Relaxed structures: BaSrHfTiO6

In BaSrHfTiO6, every Hf atom was replaced by Zr, Nb or Sn. Each began in the structure of BaSrHfTiO6, and the atoms and the lattice relaxed within its symmetry.

BaSrSnTiO6 (Pmmm), unstable to distortion according to a learned potential, relaxed in r2SCAN (VASP):
{"group": "Pmmm", "cell": {"a": 4.037, "b": 5.684, "c": 5.703}, "sites": [["Ba", "1f", 0.5, 0.5, 0], ["O", "1b", 0.5, 0, 0], ["O", "1h", 0.5, 0.5, 0.5], ["O", "4u", 0, 0.2522, 0.2599], ["Sn", "1a", 0, 0, 0], ["Sr", "1d", 0.5, 0, 0.5], ["Ti", "1g", 0, 0.5, 0.5]]}
